Relaxed structures: Hf4SbAs2P

In Hf4SbAs2P, one Sb atom in 4 was replaced by Ga, Ag or Sn. All runs used one cell of 32 atoms, in which the atoms and the lattice relaxed.

Ga substituting for Sb in Hf4SbAs2P (P-6m2), 1 in 4, relaxed in r2SCAN:
{"group": "P-6m2", "cell": {"a": 7.596, "c": 12.888}, "sites": [["As", "2i", "2/3", "1/3", 0.2525], ["As", "6n", 0.1669, 0.3338, 0.2607], ["Ga", "1c", "1/3", "2/3", 0], ["Hf", "2g", 0, 0, 0.148], ["Hf", "2h", "1/3", "2/3", 0.377], ["Hf", "6n", 0.0131, 0.5065, 0.1418], ["Hf", "6n", 0.3364, 0.1682, 0.3764], ["P", "1b", 0, 0, 0.5], ["P", "3k", 0.5007, 0.0014, 0.5], ["Sb", "3j", 0.3307, 0.1653, 0]]}

Ga substituting for Sb in Hf4SbAs2P (P-6m2), 1 in 4, relaxed in PBEsol:
{"group": "P-6m2", "cell": {"a": 7.51, "c": 12.851}, "sites": [["As", "2i", "2/3", "1/3", 0.2529], ["As", "6n", 0.1669, 0.3338, 0.2609], ["Ga", "1c", "1/3", "2/3", 0], ["Hf", "2g", 0, 0, 0.1483], ["Hf", "2h", "1/3", "2/3", 0.377], ["Hf", "6n", 0.0115, 0.5057, 0.1429], ["Hf", "6n", 0.3366, 0.1683, 0.3762], ["P", "1b", 0, 0, 0.5], ["P", "3k", 0.5006, 0.0011, 0.5], ["Sb", "3j", 0.3312, 0.1656, 0]]}

Ga substituting for Sb in Hf4SbAs2P (P-6m2), 1 in 4, relaxed in HSE06:
{"group": "P-6m2", "cell": {"a": 7.572, "c": 12.925}, "sites": [["As", "2i", "2/3", "1/3", 0.2527], ["As", "6n", 0.167, 0.334, 0.2604], ["Ga", "1c", "1/3", "2/3", 0], ["Hf", "2g", 0, 0, 0.148], ["Hf", "2h", "1/3", "2/3", 0.3766], ["Hf", "6n", 0.0115, 0.5058, 0.1421], ["Hf", "6n", 0.3362, 0.1681, 0.3758], ["P", "1b", 0, 0, 0.5], ["P", "3k", 0.5007, 0.0014, 0.5], ["Sb", "3j", 0.3305, 0.1653, 0]]}

Ag substituting for Sb in Hf4SbAs2P (P-6m2), 1 in 4, relaxed in r2SCAN:
{"group": "P-6m2", "cell": {"a": 7.549, "c": 13.086}, "sites": [["Ag", "1c", "1/3", "2/3", 0], ["As", "2i", "2/3", "1/3", 0.2606], ["As", "6n", 0.167, 0.334, 0.2612], ["Hf", "2g", 0, 0, 0.1477], ["Hf", "2h", "1/3", "2/3", 0.3781], ["Hf", "6n", 0.3336, 0.1668, 0.3781], ["Hf", "6n", 0.5005, 0.0011, 0.1484], ["P", "1b", 0, 0, 0.5], ["P", "3k", 0.0003, 0.5002, 0.5], ["Sb", "3j", 0.3349, 0.1675, 0]]}

Ag substituting for Sb in Hf4SbAs2P (P-6m2), 1 in 4, relaxed in PBEsol:
{"group": "P-6m2", "cell": {"a": 7.46, "c": 13.063}, "sites": [["Ag", "1c", "1/3", "2/3", 0], ["As", "2i", "2/3", "1/3", 0.2612], ["As", "6n", 0.167, 0.334, 0.2614], ["Hf", "2g", 0, 0, 0.1482], ["Hf", "2h", "1/3", "2/3", 0.3779], ["Hf", "6n", 0.3334, 0.1667, 0.3781], ["Hf", "6n", 0.5007, 0.0013, 0.1488], ["P", "1b", 0, 0, 0.5], ["P", "3k", 0.0005, 0.5003, 0.5], ["Sb", "3j", 0.3355, 0.1677, 0]]}

Ag substituting for Sb in Hf4SbAs2P (P-6m2), 1 in 4, relaxed in HSE06:
{"group": "P-6m2", "cell": {"a": 7.522, "c": 13.141}, "sites": [["Ag", "1c", "1/3", "2/3", 0], ["As", "2i", "2/3", "1/3", 0.2619], ["As", "6n", 0.1671, 0.3341, 0.2611], ["Hf", "2g", 0, 0, 0.1478], ["Hf", "2h", "1/3", "2/3", 0.3778], ["Hf", "6n", 0.3331, 0.1666, 0.3778], ["Hf", "6n", 0.5015, 0.0031, 0.1491], ["P", "1b", 0, 0, 0.5], ["P", "3k", 0.0007, 0.5003, 0.5], ["Sb", "3j", 0.3352, 0.1676, 0]]}

Sn substituting for Sb in Hf4SbAs2P (P-6m2), 1 in 4, relaxed in r2SCAN:
{"group": "P-6m2", "cell": {"a": 7.607, "c": 12.961}, "sites": [["As", "2i", "2/3", "1/3", 0.2605], ["As", "6n", 0.1669, 0.3338, 0.2606], ["Hf", "2g", 0, 0, 0.148], ["Hf", "2h", "1/3", "2/3", 0.3769], ["Hf", "6n", 0, 0.5, 0.1472], ["Hf", "6n", 0.3331, 0.1666, 0.3767], ["P", "1b", 0, 0, 0.5], ["P", "3k", 0.5001, 0.0002, 0.5], ["Sb", "3j", 0.3324, 0.1662, 0], ["Sn", "1c", "1/3", "2/3", 0]]}

Sn substituting for Sb in Hf4SbAs2P (P-6m2), 1 in 4, relaxed in PBEsol:
{"group": "P-6m2", "cell": {"a": 7.519, "c": 12.931}, "sites": [["As", "2i", "2/3", "1/3", 0.2612], ["As", "6n", 0.167, 0.334, 0.2608], ["Hf", "2g", 0, 0, 0.1485], ["Hf", "2h", "1/3", "2/3", 0.377], ["Hf", "6n", 0.3329, 0.1665, 0.3768], ["Hf", "6n", 0.5004, 0.0008, 0.1479], ["P", "1b", 0, 0, 0.5], ["P", "3k", 0.5001, 0.0002, 0.5], ["Sb", "3j", 0.3324, 0.1662, 0], ["Sn", "1c", "1/3", "2/3", 0]]}

Sn substituting for Sb in Hf4SbAs2P (P-6m2), 1 in 4, relaxed in HSE06:
{"group": "P-6m2", "cell": {"a": 7.582, "c": 12.997}, "sites": [["As", "2i", "2/3", "1/3", 0.2605], ["As", "6n", 0.1669, 0.3339, 0.2605], ["Hf", "2g", 0, 0, 0.148], ["Hf", "2h", "1/3", "2/3", 0.3765], ["Hf", "6n", 0.3331, 0.1665, 0.3762], ["Hf", "6n", 0.5001, 0.0003, 0.1471], ["P", "1b", 0, 0, 0.5], ["P", "3k", 0.5001, 0.0002, 0.5], ["Sb", "3j", 0.3323, 0.1661, 0], ["Sn", "1c", "1/3", "2/3", 0]]}
